Relaxed structures: CaGa2Al

Films of CaGa2Al with (001) faces were cut to different thicknesses. Each has the bulk's composition, and bare surfaces. Indices refer to the conventional cell of the ordered crystal (Pnma). The in-plane lattice was held at the bulk's, and all atoms relaxed.

The (001) surface of CaGa2Al (Pnma), 5.6 Å film, relaxed in r2SCAN:
8
Lattice="7.3441 0 0 0 4.098 0 0 0 17.2984" pbc="T T F"
Al 1.035 1.024 6.707
Ca 4.707 1.024 7.362
Ga 2.351 3.073 7.451
Ga 7.064 3.073 7.451
Ga 3.392 3.073 9.847
Ga 6.023 3.073 9.847
Ca 1.035 1.024 9.936
Al 4.707 1.024 10.592

The (001) surface of CaGa2Al (Pnma), 5.6 Å film, relaxed in PBEsol:
8
Lattice="7.2741 0 0 0 4.0757 0 0 0 17.2984" pbc="T T F"
Al 1.025 1.019 6.683
Ca 4.663 1.019 7.393
Ga 2.343 3.057 7.459
Ga 6.982 3.057 7.46
Ga 3.345 3.057 9.839
Ga 5.98 3.057 9.839
Ca 1.025 1.019 9.905
Al 4.662 1.019 10.615

The (001) surface of CaGa2Al (Pnma), 11.2 Å film, relaxed in r2SCAN:
16
Lattice="7.3441 0 0 0 4.098 0 0 0 22.8742" pbc="T T F"
Al 0.931 1.024 6.75
Ga 2.293 3.073 7.349
Ga 6.976 3.073 7.433
Ca 4.621 1.024 7.464
Ga 3.404 3.073 9.641
Ga 5.987 3.073 9.754
Ca 0.974 1.024 10.007
Al 4.699 1.024 10.752
Al 2.645 3.073 12.123
Ca 6.37 3.073 12.867
Ga 1.357 1.024 13.121
Ga 3.94 1.024 13.234
Ga 0.369 1.024 15.441
Ca 2.723 3.073 15.41
Ga 5.051 1.024 15.525
Al 6.413 3.073 16.124

The (001) surface of CaGa2Al (Pnma), 11.2 Å film, relaxed in PBEsol:
16
Lattice="7.2741 0 0 0 4.0757 0 0 0 22.8742" pbc="T T F"
Al 0.937 1.019 6.762
Ga 2.316 3.057 7.33
Ga 6.909 3.057 7.448
Ca 4.602 1.019 7.502
Ga 3.381 3.057 9.629
Ga 5.971 3.057 9.776
Ca 0.989 1.019 10.007
Al 4.663 1.019 10.774
Al 2.611 3.057 12.1
Ca 6.285 3.057 12.868
Ga 1.303 1.019 13.098
Ga 3.893 1.019 13.246
Ga 0.365 1.019 15.426
Ca 2.673 3.057 15.373
Ga 4.958 1.019 15.544
Al 6.337 3.057 16.112

The (001) surface of CaGa2Al (Pnma), 16.7 Å film, relaxed in r2SCAN:
24
Lattice="7.3441 0 0 0 4.098 0 0 0 28.45" pbc="T T F"
Al 0.959 1.024 6.725
Ga 2.32 3.073 7.316
Ga 7.01 3.073 7.441
Ca 4.65 1.024 7.453
Ga 3.422 3.073 9.612
Ga 6 3.073 9.761
Ca 0.991 1.024 9.969
Al 4.73 1.024 10.733
Al 2.673 3.073 12.092
Ga 1.409 1.024 13.039
Ca 6.398 3.073 12.971
Ga 3.972 1.024 13.204
Ga 0.3 1.024 15.246
Ga 5.081 1.024 15.411
Ca 2.726 3.073 15.479
Al 6.345 3.073 16.358
Al 1.058 1.024 17.717
Ca 4.663 1.024 18.481
Ga 2.328 3.073 18.689
Ga 7.094 3.073 18.838
Ca 0.978 1.024 20.997
Ga 3.338 3.073 21.009
Ga 5.992 3.073 21.134
Al 4.631 1.024 21.725

The (001) surface of CaGa2Al (Pnma), 16.7 Å film, relaxed in PBEsol:
24
Lattice="7.2741 0 0 0 4.0757 0 0 0 28.45" pbc="T T F"
Al 0.961 1.019 6.746
Ga 2.339 3.057 7.305
Ca 4.627 1.019 7.503
Ga 6.938 3.057 7.466
Ga 3.395 3.057 9.612
Ga 5.979 3.057 9.796
Ca 1 1.019 9.97
Al 4.691 1.019 10.77
Al 2.635 3.057 12.082
Ga 1.341 1.019 13.009
Ca 6.298 3.057 12.983
Ga 3.906 1.019 13.229
Ga 0.269 1.019 15.221
Ga 4.978 1.019 15.441
Ca 2.661 3.057 15.467
Al 6.272 3.057 16.368
Al 1.054 1.019 17.68
Ca 4.637 1.019 18.48
Ga 2.342 3.057 18.654
Ga 7.032 3.057 18.838
Ca 0.99 1.019 20.947
Ga 3.301 3.057 20.984
Ga 5.976 3.057 21.145
Al 4.598 1.019 21.704
